Relaxed structures: Ni4GeSi3

Biaxial strain was applied to Ni4GeSi3 in the (10-10) plane. Positive strain is tensile. Indices refer to the conventional cell of the ordered crystal (R3). On the cubic axes of the simpler crystal in which Si and Ge aren't told apart, (10-10) is of the type {211}. The atoms and the rest of the lattice relaxed, so that the only stress is the imposed one.

Ni4GeSi3 (R3), -0.75% biaxial strain in the (10-10) plane, relaxed in PBE (VASP):
8
Lattice="-0.0005 -2.6616 3.7539 -3.1935 -2.6465 -1.8658 3.194 -2.6465 -1.8666" pbc="T T T"
Ni -0.686 -4.887 -1.463
Si 0.982 -3.068 -1.268
Si -1.573 -3.065 -0.216
Ge -0.009 -6.741 0.017
Ni 0.011 -1.222 0.006
Ni 1.585 -4.886 0.139
Ni -0.906 -4.885 1.355
Si 0.597 -3.065 1.516

Ni4GeSi3 (R3), -1.5% biaxial strain in the (10-10) plane, relaxed in PBE (VASP):
8
Lattice="-0.0011 -2.6539 3.7969 -3.1691 -2.6203 -1.8737 3.1702 -2.6203 -1.8756" pbc="T T T"
Ni -0.678 -4.853 -1.477
Si 0.973 -3.048 -1.275
Si -1.557 -3.042 -0.203
Ge -0.019 -6.687 0.039
Ni 0.023 -1.213 0.012
Ni 1.566 -4.849 0.156
Ni -0.903 -4.847 1.391
Si 0.597 -3.04 1.547

Ni4GeSi3 (R3), -2.25% biaxial strain in the (10-10) plane, relaxed in PBE (VASP):
8
Lattice="-0.0027 -2.6501 3.8457 -3.1442 -2.5922 -1.88 3.1468 -2.5922 -1.8845" pbc="T T T"
Ni -0.67 -4.821 -1.491
Si 0.964 -3.028 -1.281
Si -1.539 -3.021 -0.187
Ni 0.036 -1.204 0.02
Ge -0.032 -6.632 0.068
Ni 1.545 -4.812 0.177
Ni -0.899 -4.808 1.437
Si 0.596 -3.013 1.583

Ni4GeSi3 (R3), -2.25% biaxial strain in the (10-10) plane, other dimensions held, relaxed in PBE (VASP):
8
Lattice="0 -2.6115 3.7157 -3.1455 -2.6115 -1.8579 3.1455 -2.6115 -1.8579" pbc="T T T"
Ni -0.666 -4.815 -1.472
Si 0.967 -3.023 -1.272
Si -1.552 -3.019 -0.215
Ge -0.011 -6.639 0.001
Ni 0.014 -1.206 -0.002
Ni 1.561 -4.81 0.138
Ni -0.905 -4.812 1.325
Si 0.592 -3.015 1.496
